Relaxed structures: SrCu2Ga

A uniaxial stress strained SrCu2Ga along [0001]. Positive strain is tensile. The atoms and the rest of the lattice relaxed, so that the only stress is the imposed one.

SrCu2Ga (R-3m), relaxed in PBEsol (VASP):
{"group": "R-3m", "cell": {"a": 4.223, "c": 15.785}, "sites": [["Cu", "6c", 0, 0, 0.189], ["Ga", "3b", 0, 0, 0.5], ["Sr", "3a", 0, 0, 0]]}

SrCu2Ga (R-3m), -1% uniaxial strain along [0001], relaxed in r2SCAN (VASP):
{"group": "R-3m", "cell": {"a": 4.25, "c": 15.792}, "sites": [["Cu", "6c", 0, 0, 0.1887], ["Ga", "3b", 0, 0, 0.5], ["Sr", "3a", 0, 0, 0]]}

SrCu2Ga (R-3m), -1% uniaxial strain along [0001], relaxed in PBEsol (VASP):
{"group": "R-3m", "cell": {"a": 4.226, "c": 15.628}, "sites": [["Cu", "6c", 0, 0, 0.1894], ["Ga", "3b", 0, 0, 0.5], ["Sr", "3a", 0, 0, 0]]}

SrCu2Ga (R-3m), -0.5% uniaxial strain along [0001], relaxed in r2SCAN (VASP):
{"group": "R-3m", "cell": {"a": 4.248, "c": 15.872}, "sites": [["Cu", "6c", 0, 0, 0.1885], ["Ga", "3b", 0, 0, 0.5], ["Sr", "3a", 0, 0, 0]]}

SrCu2Ga (R-3m), -0.5% uniaxial strain along [0001], relaxed in PBEsol (VASP):
{"group": "R-3m", "cell": {"a": 4.225, "c": 15.707}, "sites": [["Cu", "6c", 0, 0, 0.1892], ["Ga", "3b", 0, 0, 0.5], ["Sr", "3a", 0, 0, 0]]}

SrCu2Ga (R-3m), +0.5% uniaxial strain along [0001], relaxed in r2SCAN (VASP):
{"group": "R-3m", "cell": {"a": 4.245, "c": 16.031}, "sites": [["Cu", "6c", 0, 0, 0.1882], ["Ga", "3b", 0, 0, 0.5], ["Sr", "3a", 0, 0, 0]]}

SrCu2Ga (R-3m), +0.5% uniaxial strain along [0001], relaxed in PBEsol (VASP):
{"group": "R-3m", "cell": {"a": 4.222, "c": 15.865}, "sites": [["Cu", "6c", 0, 0, 0.1887], ["Ga", "3b", 0, 0, 0.5], ["Sr", "3a", 0, 0, 0]]}

SrCu2Ga (R-3m), +1% uniaxial strain along [0001], relaxed in r2SCAN (VASP):
{"group": "R-3m", "cell": {"a": 4.244, "c": 16.111}, "sites": [["Cu", "6c", 0, 0, 0.188], ["Ga", "3b", 0, 0, 0.5], ["Sr", "3a", 0, 0, 0]]}

SrCu2Ga (R-3m), +1% uniaxial strain along [0001], relaxed in PBEsol (VASP):
{"group": "R-3m", "cell": {"a": 4.22, "c": 15.944}, "sites": [["Cu", "6c", 0, 0, 0.1885], ["Ga", "3b", 0, 0, 0.5], ["Sr", "3a", 0, 0, 0]]}

SrCu2Ga (R-3m), +1% uniaxial strain along [0001], other dimensions held, relaxed in r2SCAN (VASP):
{"group": "R-3m", "cell": {"a": 4.247, "c": 16.111}, "sites": [["Cu", "6c", 0, 0, 0.1879], ["Ga", "3b", 0, 0, 0.5], ["Sr", "3a", 0, 0, 0]]}

SrCu2Ga (R-3m), +1% uniaxial strain along [0001], other dimensions held, relaxed in PBEsol (VASP):
{"group": "R-3m", "cell": {"a": 4.223, "c": 15.944}, "sites": [["Cu", "6c", 0, 0, 0.1884], ["Ga", "3b", 0, 0, 0.5], ["Sr", "3a", 0, 0, 0]]}
